Relaxed structures: Hf4CN3

In Hf4CN3, a fraction x of the Hf atoms was replaced by Zr. Every composition used one cell of 8 atoms with 4 of these sites, and the atoms and the lattice relaxed.

Hf4CN3 (Cmmm), relaxed in PBE (VASP):
{"group": "Cmmm", "cell": {"a": 6.457, "b": 9.127, "c": 3.228}, "sites": [["C", "2a", 0, 0, 0], ["Hf", "4h", 0.2464, 0, 0.5], ["Hf", "4i", 0, 0.2475, 0], ["N", "2b", 0, 0.5, 0], ["N", "4f", 0.25, 0.25, 0.5]]}

HfZr3CN3 (Amm2), relaxed in PBE (VASP) (doubtful):
{"group": "Amm2", "cell": {"a": 3.259, "b": 9.222, "c": 6.525}, "sites": [["C", "2a", 0, 0, 0.9965], ["Hf", "2b", 0.5, 0, 0.7528], ["N", "2a", 0, 0, 0.5052], ["N", "4e", 0.5, 0.2472, 0.7493], ["Zr", "2b", 0.5, 0, 0.2472], ["Zr", "4d", 0, 0.2479, 0.9998]]}
